Relaxed structures: HfZr2TiO8

In HfZr2TiO8, every O atom was replaced by S or Se. Each began in the structure of HfZr2TiO8, and the atoms and the lattice relaxed within its symmetry.

HfZr2TiO8 (Amm2), unstable to distortion according to a learned potential, relaxed in PBE (Quantum ESPRESSO):
{"group": "Amm2", "cell": {"a": 3.569, "b": 7.11, "c": 10.569}, "sites": [["Hf", "2a", 0, 0, 0.999], ["O", "2b", 0.5, 0, 0.1524], ["O", "2b", 0.5, 0, 0.4188], ["O", "2b", 0.5, 0, 0.6572], ["O", "2b", 0.5, 0, 0.9046], ["O", "4d", 0, 0.2393, 0.5881], ["O", "4d", 0, 0.247, 0.3449], ["Ti", "2a", 0, 0, 0.5013], ["Zr", "4e", 0.5, 0.247, 0.7503]]}

HfZr2TiS8 (Amm2), relaxed in PBE (Quantum ESPRESSO) (doubtful):
{"group": "Amm2", "cell": {"a": 3.621, "b": 9.997, "c": 17.687}, "sites": [["Hf", "2a", 0, 0, 0.0488], ["S", "2b", 0.5, 0, 0.1605], ["S", "2b", 0.5, 0, 0.4751], ["S", "2b", 0.5, 0, 0.6627], ["S", "2b", 0.5, 0, 0.9589], ["S", "4d", 0, 0.2457, 0.5827], ["S", "4d", 0, 0.2468, 0.2887], ["Ti", "2a", 0, 0, 0.5562], ["Zr", "4e", 0.5, 0.2495, 0.6975]]}

HfZr2TiSe8 (Amm2), relaxed in PBE (Quantum ESPRESSO):
{"group": "Amm2", "cell": {"a": 3.746, "b": 10.572, "c": 17.963}, "sites": [["Hf", "2a", 0, 0, 0.0487], ["Se", "2b", 0.5, 0, 0.1644], ["Se", "2b", 0.5, 0, 0.4678], ["Se", "2b", 0.5, 0, 0.6655], ["Se", "2b", 0.5, 0, 0.9528], ["Se", "4d", 0, 0.246, 0.5796], ["Se", "4d", 0, 0.2473, 0.2952], ["Ti", "2a", 0, 0, 0.5551], ["Zr", "4e", 0.5, 0.2492, 0.6981]]}
